Computed properties of Ca6In2O (Fm-3m)

The starting structure is a calculated one from the Alexandria database (agm005744519).

How was it computed?
We optimised the atoms and lattice with plane-wave r2SCAN in our DFT code, keeping the symmetry. For comparison we relaxed it with the hybrid HSE06 (our DFT code), PBEsol (VASP) and the machine-learned potential SevenNet-0.

Computing times, on virtual CPUs of a shared Intel Xeon server
Method | k-points | One run
r2SCAN (our DFT code) | 6×6×6 | 63 s on 1 CPU
r2SCAN (VASP) | 6×6×6 | not given
PBEsol (VASP) | 6×6×6 | not given
SCAN+rVV10 (VASP) | 6×6×6 | not given
r2SCAN+D3(BJ)-ATM (our DFT code) | 6×6×6 | 46 s on 1 CPU
HSE06 (our DFT code) | 6×6×6 | 62 s on 8 CPUs
HSE03 (our DFT code) | 6×6×6 | 54 s on 8 CPUs
SevenNet-0 | n/a | under 1 s on 1 CPU
One run is the wall time to compute the 9-atom cell from scratch, at fixed geometry with those k-points, plus any analysis of its bands, orbitals and charges, which differs between methods.

HSE06 tends to make a metal's bands too wide and its moments too large, so a GGA is often nearer to measurement. The density of states is a broadened average over interpolated bands, and can be 20% or more from the value at the Fermi level itself.

Where are the atoms?
Cubic, Fm-3m (No. 225), with a = 9.955 Å
O 4a (0, 0, 0)
Ca 24e (0, 0, 0.242)
In 8c (1/4, 1/4, 1/4)

What does the calculation predict?
Property | r2SCAN | HSE06 | PBEsol | SevenNet-0
Formation energy (eV/atom) | −0.998 | −0.890 | −0.925 | −0.976
Volume per atom (Å³) | 27.41 | 27.87 | 26.61 | 28.50
Bulk modulus (GPa) | n/a | n/a | n/a | 32
Density of states at E_F (states/eV per atom) | 1.01 | 0.89 | 1.07 | n/a
Highest phonon at Γ (cm⁻¹) | n/a | 285 | 298 | 266

It has no band gap in r2SCAN, and the states at the Fermi level are mainly In p and Ca d. It has none in HSE06 or HSE03 either.

What is known of its stability?
At 0 K, PBEsol finds a vibration that is very soft or unstable.